Relaxed structures: TiTa2Si6

A uniaxial stress strained TiTa2Si6 along [100]. Positive strain is tensile. Indices refer to the conventional cell of the ordered crystal (C222). On the hexagonal axes of the simpler crystal in which Ti and Ta aren't told apart, [100] is of the type <11-20>. The atoms and the rest of the lattice relaxed, so that the only stress is the imposed one.

TiTa2Si6 (C222), -0.8% uniaxial strain along [100], relaxed in PBEsol (VASP):
{"group": "C222", "cell": {"a": 4.69, "b": 8.23, "c": 6.559}, "sites": [["Si", "4g", 0, 0.1571, 0], ["Si", "8l", 0.2452, 0.0796, 0.3304], ["Ta", "4k", 0.25, 0.25, 0.6654], ["Ti", "2b", 0, 0.5, 0]]}

TiTa2Si6 (C222), +0.8% uniaxial strain along [100], relaxed in PBEsol (VASP):
{"group": "C222", "cell": {"a": 4.766, "b": 8.209, "c": 6.548}, "sites": [["Si", "4g", 0, 0.1573, 0], ["Si", "8l", 0.2448, 0.08, 0.3303], ["Ta", "4k", 0.25, 0.25, 0.6662], ["Ti", "2b", 0, 0.5, 0]]}

TiTa2Si6 (C222), +1.6% uniaxial strain along [100], relaxed in PBEsol (VASP):
{"group": "C222", "cell": {"a": 4.804, "b": 8.199, "c": 6.543}, "sites": [["Si", "4g", 0, 0.1574, 0], ["Si", "8l", 0.2445, 0.0801, 0.3302], ["Ta", "4k", 0.25, 0.25, 0.6666], ["Ti", "2b", 0, 0.5, 0]]}

TiTa2Si6 (C222), +1.6% uniaxial strain along [100], other dimensions held, relaxed in PBEsol (VASP):
{"group": "C222", "cell": {"a": 4.804, "b": 8.219, "c": 6.553}, "sites": [["Si", "4g", 0, 0.1573, 0], ["Si", "8l", 0.2446, 0.0801, 0.3303], ["Ta", "4k", 0.25, 0.25, 0.6665], ["Ti", "2b", 0, 0.5, 0]]}
